Relaxed structures: TaMoS4

The amount of As in TaMoS4 was varied, by putting it in place of one S atom (next to 3 Ta) in cells of 54, 24 and 6 atoms. In each cell the atoms and the lattice relaxed.

As substituting for S (next to 3 Ta) in TaMoS4 (P-6m2), 2.78% As, relaxed in PBE+D3(BJ) (GPAW):
{"group": "P3m1", "cell": {"a": 9.682, "c": 12.022}, "sites": [["As", "1a", 0, 0, 0.3468], ["Mo", "1a", 0, 0, 0.999], ["Mo", "1b", "1/3", "2/3", 0.0001], ["Mo", "1c", "2/3", "1/3", 0.0001], ["Mo", "6e", 0.0001, 0.3335, 0.9999], ["S", "1a", 0, 0, 0.6369], ["S", "1b", "1/3", "2/3", 0.3713], ["S", "1b", "1/3", "2/3", 0.6279], ["S", "1c", "2/3", "1/3", 0.3664], ["S", "1c", "2/3", "1/3", 0.6342], ["S", "3d", 0.2215, 0.1107, 0.1273], ["S", "3d", 0.2222, 0.4444, 0.128], ["S", "3d", 0.2223, 0.4447, 0.8719], ["S", "3d", 0.2227, 0.1113, 0.8717], ["S", "3d", 0.5555, 0.111, 0.1279], ["S", "3d", 0.5556, 0.1112, 0.8721], ["S", "6e", 0.3343, 0.0014, 0.3684], ["S", "6e", 0.335, 0.0015, 0.6336], ["Ta", "3d", 0.2173, 0.1087, 0.5025], ["Ta", "3d", 0.2185, 0.4371, 0.5002], ["Ta", "3d", 0.5563, 0.1125, 0.5004]]}
